Relaxed structures: Fe5Al8

In Fe5Al8, one Al atom in 16 (11-fold site) was replaced by Zn, Ge or Sn. All runs used one cell of 26 atoms, in which the atoms and the lattice relaxed.

Fe5Al8 (I-43m), spin-polarized, relaxed in r2SCAN:
{"group": "I-43m", "cell": {"a": 8.776}, "sites": [["Al", "8c", 0.1059, 0.1059, 0.1059], ["Al", "24g", 0.0388, 0.3109, 0.3109], ["Fe", "8c", 0.1677, 0.1677, 0.8323], ["Fe", "12e", 0, 0, 0.359]]}

Zn substituting for Al (11-fold site) in Fe5Al8 (I-43m), 1 in 16, spin-polarized, relaxed in r2SCAN:
26
Lattice="-4.3891 4.4081 4.4081 4.3885 -4.3668 4.3661 4.3885 4.3661 -4.3668" pbc="T T T"
Fe 1.478 1.48 -1.466
Fe 4.375 4.39 -1.226
Al 7.813 0.955 -0.93
Al 5.995 2.75 -0.266
Fe 5.617 0 0
Fe -0.017 5.629 0.079
Al 2.813 2.688 0.34
Al 0.941 0.932 0.932
Al 7.813 -0.93 0.955
Fe 1.478 -1.466 1.48
Fe -1.442 1.482 1.482
Al 1.686 4.692 1.626
Zn 4.746 1.706 1.706
Al -1.665 4.044 1.709
Al 5.995 -0.266 2.75
Al 2.813 0.34 2.688
Al 0.344 2.742 2.742
Al -0.297 6.006 2.741
Fe 2.876 2.946 2.946
Al 5.262 3.467 3.467
Al -1.665 1.709 4.044
Fe 4.375 -1.226 4.39
Fe -1.275 4.374 4.374
Al 1.686 1.626 4.692
Fe -0.017 0.079 5.629
Al -0.297 2.741 6.006

Zn substituting for Al (11-fold site) in Fe5Al8 (I-43m), 1 in 16, spin-polarized, relaxed in PBEsol:
26
Lattice="-4.3585 4.375 4.375 4.3588 -4.3374 4.3377 4.3588 4.3377 -4.3374" pbc="T T T"
Fe 1.471 1.472 -1.457
Fe 4.349 4.356 -1.211
Al 7.768 0.942 -0.918
Al 5.961 2.724 -0.284
Fe 5.573 0.002 0.002
Fe -0.02 5.582 0.077
Al 2.785 2.67 0.359
Al 7.768 -0.918 0.942
Al 0.929 0.919 0.919
Fe 1.471 -1.457 1.472
Fe -1.439 1.472 1.472
Al 1.677 4.684 1.624
Zn 4.725 1.69 1.69
Al -1.65 4.001 1.695
Al 5.961 -0.284 2.724
Al 2.785 0.359 2.67
Al 0.362 2.716 2.716
Al -0.316 5.973 2.717
Fe 2.858 2.921 2.921
Al 5.228 3.438 3.438
Al -1.65 1.695 4.001
Fe -1.258 4.34 4.34
Fe 4.349 -1.211 4.356
Al 1.677 1.624 4.684
Fe -0.02 0.077 5.582
Al -0.316 2.717 5.973

Ge substituting for Al (11-fold site) in Fe5Al8 (I-43m), 1 in 16, spin-polarized, relaxed in r2SCAN:
26
Lattice="-4.3466 4.3459 4.3459 4.381 -4.4215 4.4557 4.381 4.4557 -4.4215" pbc="T T T"
Al 3.983 1.758 -1.707
Fe 4.4 4.411 -1.275
Al 6.028 2.722 -0.357
Al 2.772 6.003 -0.327
Fe 3.174 0.015 0.015
Fe 5.633 0.027 0.027
Fe 0.049 5.632 -0.05
Al 2.701 2.804 0.313
Al -0.853 7.89 0.823
Al 0.962 0.935 0.935
Fe -1.47 1.479 1.479
Ge 4.668 1.633 1.633
Al 1.667 4.764 1.706
Al 3.983 -1.707 1.758
Al 6.028 -0.357 2.722
Al 0.33 2.73 2.73
Al 2.701 0.313 2.804
Fe 2.947 2.901 2.901
Fe -2.874 5.82 2.874
Al -3.352 3.382 3.382
Fe 4.4 -1.275 4.411
Al 1.667 1.706 4.764
Fe 0.049 -0.05 5.632
Fe -2.874 2.874 5.82
Al 2.772 -0.327 6.003
Al -0.853 0.823 7.89

Ge substituting for Al (11-fold site) in Fe5Al8 (I-43m), 1 in 16, spin-polarized, relaxed in PBEsol:
26
Lattice="-4.3106 4.3187 4.3187 4.3461 -4.3783 4.4136 4.3461 4.4136 -4.3783" pbc="T T T"
Al 3.969 1.722 -1.688
Fe 1.472 1.474 -1.46
Fe 4.355 4.37 -1.247
Al 5.981 2.721 -0.347
Al 2.747 5.976 -0.331
Fe 5.548 0.042 0.042
Fe 0.039 5.568 -0.025
Al 2.699 2.76 0.322
Al 0.94 0.931 0.931
Fe 1.472 -1.46 1.474
Fe -1.468 1.482 1.482
Ge 4.669 1.645 1.645
Al 3.969 -1.688 1.722
Al 1.667 4.72 1.677
Al 5.981 -0.347 2.721
Al 0.349 2.718 2.718
Al 2.699 0.322 2.76
Fe 2.925 2.863 2.863
Al -3.347 3.378 3.378
Al 3.481 5.249 3.443
Fe -1.168 4.321 4.321
Fe 4.355 -1.247 4.37
Al 1.667 1.677 4.72
Al 3.481 3.443 5.249
Fe 0.039 -0.025 5.568
Al 2.747 -0.331 5.976

Sn substituting for Al (11-fold site) in Fe5Al8 (I-43m), 1 in 16, spin-polarized, relaxed in r2SCAN:
26
Lattice="-4.4323 4.4049 4.4049 4.4175 -4.473 4.4583 4.4175 4.4583 -4.473" pbc="T T T"
Al 3.971 1.769 -1.732
Fe 4.422 4.413 -1.292
Al 6.139 2.631 -0.487
Al 2.729 5.993 -0.349
Fe 0.012 5.676 -0.011
Al 2.644 2.908 0.298
Al -0.859 7.954 0.822
Al 1.008 0.959 0.959
Fe -1.438 1.47 1.47
Sn 4.696 1.616 1.616
Al 3.971 -1.732 1.769
Al 1.617 4.834 1.766
Al 6.139 -0.487 2.631
Al 0.271 2.747 2.747
Al 2.644 0.298 2.908
Fe 2.881 2.931 2.931
Fe -2.942 5.873 2.917
Al -3.41 3.476 3.476
Fe 1.295 4.349 4.349
Fe 4.422 -1.292 4.413
Fe -1.233 4.366 4.366
Al 1.617 1.766 4.834
Fe 0.012 -0.011 5.676
Fe -2.942 2.917 5.873
Al 2.729 -0.349 5.993
Al -0.859 0.822 7.954

Sn substituting for Al (11-fold site) in Fe5Al8 (I-43m), 1 in 16, spin-polarized, relaxed in PBEsol:
26
Lattice="-4.4001 4.3759 4.3759 4.3826 -4.432 4.4145 4.3826 4.4145 -4.432" pbc="T T T"
Al 3.956 1.734 -1.702
Fe 4.383 4.362 -1.259
Al 6.09 2.63 -0.466
Al 2.715 5.969 -0.352
Fe -0.008 5.617 0.002
Al 2.629 2.866 0.305
Al -0.869 7.879 0.836
Al 0.987 0.947 0.947
Fe -1.439 1.467 1.467
Sn 4.668 1.608 1.608
Al 3.956 -1.702 1.734
Al 1.604 4.791 1.73
Al 6.09 -0.466 2.63
Al 0.285 2.723 2.723
Al 2.629 0.305 2.866
Fe 2.849 2.898 2.898
Fe -2.918 5.846 2.899
Al -3.394 3.462 3.462
Fe -1.206 4.317 4.317
Fe 1.264 4.32 4.32
Fe 4.383 -1.259 4.362
Al 1.604 1.73 4.791
Fe -0.008 0.002 5.617
Fe -2.918 2.899 5.846
Al 2.715 -0.352 5.969
Al -0.869 0.836 7.879
